Relaxed structures: Pb2BiTaO6

Hydrostatic pressure was applied to Pb2BiTaO6. The atoms and the lattice relaxed at each pressure.

Pb2BiTaO6 (P4/mmm), at 2 GPa, relaxed in r2SCAN (VASP):
{"group": "P4/mmm", "cell": {"a": 4.214, "c": 8.46}, "sites": [["Bi", "1c", 0.5, 0.5, 0], ["O", "2e", 0, 0.5, 0.5], ["O", "2f", 0, 0.5, 0], ["O", "2h", 0.5, 0.5, 0.2725], ["Pb", "2g", 0, 0, 0.2442], ["Ta", "1d", 0.5, 0.5, 0.5]]}

Pb2BiTaO6 (P4/mmm), at 2 GPa, relaxed in PBEsol (VASP):
{"group": "P4/mmm", "cell": {"a": 4.191, "c": 8.422}, "sites": [["Bi", "1c", 0.5, 0.5, 0], ["O", "2e", 0, 0.5, 0.5], ["O", "2f", 0, 0.5, 0], ["O", "2h", 0.5, 0.5, 0.2713], ["Pb", "2g", 0, 0, 0.2465], ["Ta", "1d", 0.5, 0.5, 0.5]]}

Pb2BiTaO6 (P4/mmm), at 4 GPa, relaxed in r2SCAN (VASP):
{"group": "P4/mmm", "cell": {"a": 4.194, "c": 8.42}, "sites": [["Bi", "1c", 0.5, 0.5, 0], ["O", "2e", 0, 0.5, 0.5], ["O", "2f", 0, 0.5, 0], ["O", "2h", 0.5, 0.5, 0.2717], ["Pb", "2g", 0, 0, 0.2452], ["Ta", "1d", 0.5, 0.5, 0.5]]}

Pb2BiTaO6 (P4/mmm), at 4 GPa, relaxed in PBEsol (VASP):
{"group": "P4/mmm", "cell": {"a": 4.171, "c": 8.384}, "sites": [["Bi", "1c", 0.5, 0.5, 0], ["O", "2e", 0, 0.5, 0.5], ["O", "2f", 0, 0.5, 0], ["O", "2h", 0.5, 0.5, 0.2705], ["Pb", "2g", 0, 0, 0.247], ["Ta", "1d", 0.5, 0.5, 0.5]]}

Pb2BiTaO6 (P4/mmm), at 6 GPa, relaxed in r2SCAN (VASP):
{"group": "P4/mmm", "cell": {"a": 4.176, "c": 8.383}, "sites": [["Bi", "1c", 0.5, 0.5, 0], ["O", "2e", 0, 0.5, 0.5], ["O", "2f", 0, 0.5, 0], ["O", "2h", 0.5, 0.5, 0.271], ["Pb", "2g", 0, 0, 0.2459], ["Ta", "1d", 0.5, 0.5, 0.5]]}

Pb2BiTaO6 (P4/mmm), at 6 GPa, relaxed in PBEsol (VASP):
{"group": "P4/mmm", "cell": {"a": 4.153, "c": 8.348}, "sites": [["Bi", "1c", 0.5, 0.5, 0], ["O", "2e", 0, 0.5, 0.5], ["O", "2f", 0, 0.5, 0], ["O", "2h", 0.5, 0.5, 0.2699], ["Pb", "2g", 0, 0, 0.2474], ["Ta", "1d", 0.5, 0.5, 0.5]]}

Pb2BiTaO6 (P4/mmm), at 8 GPa, relaxed in r2SCAN (VASP):
{"group": "P4/mmm", "cell": {"a": 4.158, "c": 8.35}, "sites": [["Bi", "1c", 0.5, 0.5, 0], ["O", "2e", 0, 0.5, 0.5], ["O", "2f", 0, 0.5, 0], ["O", "2h", 0.5, 0.5, 0.2704], ["Pb", "2g", 0, 0, 0.2462], ["Ta", "1d", 0.5, 0.5, 0.5]]}

Pb2BiTaO6 (P4/mmm), at 8 GPa, relaxed in PBEsol (VASP):
{"group": "P4/mmm", "cell": {"a": 4.136, "c": 8.315}, "sites": [["Bi", "1c", 0.5, 0.5, 0], ["O", "2e", 0, 0.5, 0.5], ["O", "2f", 0, 0.5, 0], ["O", "2h", 0.5, 0.5, 0.2693], ["Pb", "2g", 0, 0, 0.2477], ["Ta", "1d", 0.5, 0.5, 0.5]]}
